Relaxed structures: Ca3MgO4

In Ca3MgO4, every Ca atom was replaced by Cd or Ba. Each began in the structure of Ca3MgO4, and the atoms and the lattice relaxed within its symmetry.

Ca3MgO4 (Pmmm), relaxed in HSE06 (VASP):
{"group": "Pmmm", "cell": {"a": 3.289, "b": 4.709, "c": 6.619}, "sites": [["Ca", "1a", 0, 0, 0], ["Ca", "2t", 0.5, 0.5, 0.2581], ["Mg", "1c", 0, 0, 0.5], ["O", "1e", 0, 0.5, 0], ["O", "1g", 0, 0.5, 0.5], ["O", "2s", 0.5, 0, 0.2713]]}

Ca3MgO4 (Pmmm), relaxed in PBEsol (Quantum ESPRESSO):
{"group": "Pmmm", "cell": {"a": 3.271, "b": 4.676, "c": 6.571}, "sites": [["Ca", "1a", 0, 0, 0], ["Ca", "2t", 0.5, 0.5, 0.2573], ["Mg", "1c", 0, 0, 0.5], ["O", "1e", 0, 0.5, 0], ["O", "1g", 0, 0.5, 0.5], ["O", "2s", 0.5, 0, 0.2691]]}

Ca3MgO4 (Pmmm), relaxed in mBEEF (VASP):
{"group": "Pmmm", "cell": {"a": 3.316, "b": 4.745, "c": 6.665}, "sites": [["Ca", "1a", 0, 0, 0], ["Ca", "2t", 0.5, 0.5, 0.2582], ["Mg", "1c", 0, 0, 0.5], ["O", "1e", 0, 0.5, 0], ["O", "1g", 0, 0.5, 0.5], ["O", "2s", 0.5, 0, 0.2727]]}

Cd3MgO4 (Pmmm), relaxed in PBEsol (Quantum ESPRESSO):
{"group": "Pmmm", "cell": {"a": 3.23, "b": 4.602, "c": 6.542}, "sites": [["Cd", "1a", 0, 0, 0], ["Cd", "2t", 0.5, 0.5, 0.2549], ["Mg", "1c", 0, 0, 0.5], ["O", "1e", 0, 0.5, 0], ["O", "1g", 0, 0.5, 0.5], ["O", "2s", 0.5, 0, 0.2746]]}

Cd3MgO4 (Pmmm), relaxed in mBEEF (VASP):
{"group": "Pmmm", "cell": {"a": 3.249, "b": 4.653, "c": 6.606}, "sites": [["Cd", "1a", 0, 0, 0], ["Cd", "2t", 0.5, 0.5, 0.2562], ["Mg", "1c", 0, 0, 0.5], ["O", "1e", 0, 0.5, 0], ["O", "1g", 0, 0.5, 0.5], ["O", "2s", 0.5, 0, 0.2778]]}

Ba3MgO4 (Pmmm), unstable to distortion according to a learned potential, relaxed in PBEsol (Quantum ESPRESSO):
{"group": "Pmmm", "cell": {"a": 3.645, "b": 5.329, "c": 7.547}, "sites": [["Ba", "1a", 0, 0, 0], ["Ba", "2t", 0.5, 0.5, 0.2644], ["Mg", "1c", 0, 0, 0.5], ["O", "1e", 0, 0.5, 0], ["O", "1g", 0, 0.5, 0.5], ["O", "2s", 0.5, 0, 0.295]]}

Ba3MgO4 (Pmmm), unstable to distortion according to a learned potential, relaxed in r2SCAN (VASP):
{"group": "Pmmm", "cell": {"a": 3.64, "b": 5.341, "c": 7.613}, "sites": [["Ba", "1a", 0, 0, 0], ["Ba", "2t", 0.5, 0.5, 0.2654], ["Mg", "1c", 0, 0, 0.5], ["O", "1e", 0, 0.5, 0], ["O", "1g", 0, 0.5, 0.5], ["O", "2s", 0.5, 0, 0.2985]]}

Ba3MgO4 (Pmmm), unstable to distortion according to a learned potential, relaxed in mBEEF (VASP):
{"group": "Pmmm", "cell": {"a": 3.648, "b": 5.354, "c": 7.618}, "sites": [["Ba", "1a", 0, 0, 0], ["Ba", "2t", 0.5, 0.5, 0.2667], ["Mg", "1c", 0, 0, 0.5], ["O", "1e", 0, 0.5, 0], ["O", "1g", 0, 0.5, 0.5], ["O", "2s", 0.5, 0, 0.299]]}

Cd3MgO4 (Pmmm), held on the lattice of Ca3MgO4, relaxed in HSE06 (VASP):
{"group": "Pmmm", "cell": {"a": 3.289, "b": 4.708, "c": 6.619}, "sites": [["Cd", "1a", 0, 0, 0], ["Cd", "2t", 0.5, 0.5, 0.2559], ["Mg", "1c", 0, 0, 0.5], ["O", "1e", 0, 0.5, 0], ["O", "1g", 0, 0.5, 0.5], ["O", "2s", 0.5, 0, 0.2746]]}

Cd3MgO4 (Pmmm), held on the lattice of Ca3MgO4, relaxed in PBEsol (Quantum ESPRESSO):
{"group": "Pmmm", "cell": {"a": 3.271, "b": 4.676, "c": 6.571}, "sites": [["Cd", "1a", 0, 0, 0], ["Cd", "2t", 0.5, 0.5, 0.2548], ["Mg", "1c", 0, 0, 0.5], ["O", "1e", 0, 0.5, 0], ["O", "1g", 0, 0.5, 0.5], ["O", "2s", 0.5, 0, 0.2737]]}

Cd3MgO4 (Pmmm), held on the lattice of Ca3MgO4, relaxed in r2SCAN (VASP):
{"group": "Pmmm", "cell": {"a": 3.29, "b": 4.712, "c": 6.622}, "sites": [["Cd", "1a", 0, 0, 0], ["Cd", "2t", 0.5, 0.5, 0.2555], ["Mg", "1c", 0, 0, 0.5], ["O", "1e", 0, 0.5, 0], ["O", "1g", 0, 0.5, 0.5], ["O", "2s", 0.5, 0, 0.2757]]}

Cd3MgO4 (Pmmm), held on the lattice of Ca3MgO4, relaxed in mBEEF (VASP):
{"group": "Pmmm", "cell": {"a": 3.315, "b": 4.747, "c": 6.664}, "sites": [["Cd", "1a", 0, 0, 0], ["Cd", "2t", 0.5, 0.5, 0.2564], ["Mg", "1c", 0, 0, 0.5], ["O", "1e", 0, 0.5, 0], ["O", "1g", 0, 0.5, 0.5], ["O", "2s", 0.5, 0, 0.277]]}
